Relaxed structures: Be2C3

A uniaxial stress strained Be2C3 along [010]. Positive strain is tensile. The atoms and the rest of the lattice relaxed, so that the only stress is the imposed one.

Be2C3 (Pnnm), relaxed in LDA (VASP):
{"group": "Pnnm", "cell": {"a": 4.725, "b": 5.392, "c": 3.103}, "sites": [["Be", "4g", 0.1038, 0.6919, 0.5], ["C", "2a", 0, 0, 0], ["C", "4g", 0.2277, 0.8626, 0]]}

Be2C3 (Pnnm), +1.2% uniaxial strain along [010], relaxed in r2SCAN (our DFT code):
{"group": "Pnnm", "cell": {"a": 4.74, "b": 5.543, "c": 3.139}, "sites": [["Be", "4g", 0.1017, 0.6933, 0.5], ["C", "2a", 0, 0, 0], ["C", "4g", 0.2246, 0.8633, 0]]}

Be2C3 (Pnnm), +1.2% uniaxial strain along [010], relaxed in PBEsol (our DFT code):
{"group": "Pnnm", "cell": {"a": 4.739, "b": 5.496, "c": 3.12}, "sites": [["Be", "4g", 0.1038, 0.6923, 0.5], ["C", "2a", 0, 0, 0], ["C", "4g", 0.2267, 0.8626, 0]]}

Be2C3 (Pnnm), +2.4% uniaxial strain along [010], relaxed in r2SCAN (our DFT code):
{"group": "Pnnm", "cell": {"a": 4.727, "b": 5.608, "c": 3.134}, "sites": [["Be", "4g", 0.1013, 0.6938, 0.5], ["C", "2a", 0, 0, 0], ["C", "4g", 0.224, 0.8633, 0]]}

Be2C3 (Pnnm), +2.4% uniaxial strain along [010], relaxed in PBEsol (our DFT code):
{"group": "Pnnm", "cell": {"a": 4.725, "b": 5.562, "c": 3.114}, "sites": [["Be", "4g", 0.1038, 0.6925, 0.5], ["C", "2a", 0, 0, 0], ["C", "4g", 0.2262, 0.8627, 0]]}

Be2C3 (Pnnm), +3.6% uniaxial strain along [010], relaxed in r2SCAN (our DFT code):
{"group": "Pnnm", "cell": {"a": 4.713, "b": 5.674, "c": 3.129}, "sites": [["Be", "4g", 0.1008, 0.6944, 0.5], ["C", "2a", 0, 0, 0], ["C", "4g", 0.2232, 0.8631, 0]]}

Be2C3 (Pnnm), +3.6% uniaxial strain along [010], relaxed in PBEsol (our DFT code):
{"group": "Pnnm", "cell": {"a": 4.711, "b": 5.627, "c": 3.108}, "sites": [["Be", "4g", 0.1038, 0.6929, 0.5], ["C", "2a", 0, 0, 0], ["C", "4g", 0.2256, 0.8627, 0]]}

Be2C3 (Pnnm), +3.6% uniaxial strain along [010], relaxed in LDA (VASP):
{"group": "Pnnm", "cell": {"a": 4.684, "b": 5.586, "c": 3.083}, "sites": [["Be", "4g", 0.104, 0.6926, 0.5], ["C", "2a", 0, 0, 0], ["C", "4g", 0.2263, 0.863, 0]]}

Be2C3 (Pnnm), +3.6% uniaxial strain along [010], other dimensions held, relaxed in r2SCAN (our DFT code):
{"group": "Pnnm", "cell": {"a": 4.754, "b": 5.674, "c": 3.146}, "sites": [["Be", "4g", 0.0992, 0.6945, 0.5], ["C", "2a", 0, 0, 0], ["C", "4g", 0.2222, 0.8635, 0]]}

Be2C3 (Pnnm), +3.6% uniaxial strain along [010], other dimensions held, relaxed in PBEsol (our DFT code):
{"group": "Pnnm", "cell": {"a": 4.753, "b": 5.627, "c": 3.127}, "sites": [["Be", "4g", 0.1021, 0.693, 0.5], ["C", "2a", 0, 0, 0], ["C", "4g", 0.2246, 0.8631, 0]]}
